LuNbCo4 (F-43m)

This crystal was modelled from ScNbCo4 (F-43m) by replacing Sc by Lu.

How was it computed?
Structure relaxed by r2SCAN in the program VASP. Also run on that structure: the hybrid HSE06 (VASP). Relaxed separately: PBEsol (VASP) and the machine-learned potential MACE-MPA-0.

Computing times, on virtual CPUs of a shared Intel Xeon server
Method | k-points | One run
r2SCAN (VASP) | 10×10×10 | not given
r2SCAN (GPAW) | 10×10×10 | 3.2 min on 6 CPUs
PBEsol (VASP) | 10×10×10 | not given
r2SCAN+rVV10 (VASP) | 10×10×10 | not given
TM (VASP) | 10×10×10 | not given
HSE06 (VASP) | 8×8×8 | not given
MACE-MPA-0 | n/a | under 1 s on 1 CPU
One run is the wall time to compute the 6-atom cell from scratch, at fixed geometry with those k-points, plus any analysis of its bands, orbitals and charges, which differs between methods. HSE06 (VASP) takes its exact exchange from every second k-point along each axis.

The properties listed below are for a state with no moment on Co. HSE06 tends to make a metal's bands too wide and its moments too large, so a GGA is often nearer to measurement. The density of states is a broadened average over interpolated bands, and can be 20% or more from the value at the Fermi level itself. The k-mesh alone can make changes of about 3% in the density of states, so its trend here is hardly resolved.

Where are the atoms?
The crystal is cubic, F-43m (No. 216), with a = 6.801 Å. Its sites are Lu 4a (0, 0, 0); Co 16e (0.125, 0.125, 0.625); Nb 4c (1/4, 1/4, 1/4).

What is known of its stability?
At 0 K, MACE-MPA-0 finds no imaginary vibration in a supercell of 48 atoms.

What does the calculation predict?
Property | Method and value
Formation energy (eV/atom) | r2SCAN gives 0.013, PBEsol gives −0.190, MACE-MPA-0 gives −0.170
Volume per atom (Å³) | r2SCAN gives 13.11, PBEsol gives 12.88, MACE-MPA-0 gives 13.82
Bulk modulus (GPa) | MACE-MPA-0 gives 137
Density of states at E_F (states/eV per atom) | r2SCAN gives 1.24, HSE06 gives 0.54, PBEsol gives 1.27

It has no band gap in r2SCAN, and the states at the Fermi level are mainly Co d. It has none in HSE06 either.